Computed properties of Mg3GeO4 (Cmmm)

Mg3GeO4 was modelled from Mg3ZnO4 (Cmmm; itself made from MgO by substitution) by replacing Zn by Ge.

VASP relaxed the cell in PBE, with PBE PAW potentials (O, Mg, Ge_d), a 520 eV cutoff, Gaussian smearing of 0.02 eV. That geometry also served for the hybrid HSE06@PBE (GPAW). A copy was also relaxed with the machine-learned potential MACE-MPA-0.

A machine-learned potential finds that this structure, once disturbed, distorts and gains at least 72 meV per atom. The HSE06@PBE k-mesh misses a band edge, which was reached by a step of 0.45 eV along the PBE bands.

data_Mg3GeO4
_symmetry_space_group_name_H-M 'Cmmm'
_symmetry_Int_Tables_number 65
_cell_length_a 6.278
_cell_length_b 8.823
_cell_length_c 3.097
_cell_angle_alpha 90
_cell_angle_beta 90
_cell_angle_gamma 90
loop_
_atom_site_label
_atom_site_fract_x
_atom_site_fract_y
_atom_site_fract_z
O1 0 0.26 0
O2 0.274 0 0.5
Mg1 0.25 0.25 0.5
Mg2 0 0.5 0
Ge1 0 0 0

At 0 K, PBE finds a vibration that is very soft or unstable, though local-orbital PBE+D3(BJ) in the program SIESTA finds no imaginary vibration at the zone centre.

Property | Method and value
Band gap (eV) | PBE gives 1.76, HSE06@PBE gives 2.78
Formation energy (eV/atom) | PBE gives −2.128, MACE-MPA-0 gives −2.223
Volume per atom (Å³) | PBE gives 10.72, MACE-MPA-0 gives 10.82
Bulk modulus (GPa) | PBE gives 139, MACE-MPA-0 gives 143
Harmonic-mean electron mass (m_e) | PBE gives 0.569
Mean electronic permittivity | PBE gives 4.65

In PBE the gap is indirect; the valence edge is mainly O p and Ge s; the conduction edge is mainly Ge p and O p.

Computing times, on virtual CPUs of a shared server
Method | k-points | One run
PBE (VASP) | 5×5×9 | not given
r2SCAN (VASP) | 5×5×9 | not given
HSE06@PBE (GPAW) | 3×3×5 | 2.3 min on 2 CPUs
MACE-MPA-0 | n/a | under 1 s on 1 CPU
One run is the wall time to compute the 8-atom cell from scratch, at fixed geometry with those k-points, plus any analysis of its bands, orbitals and charges, which differs between methods.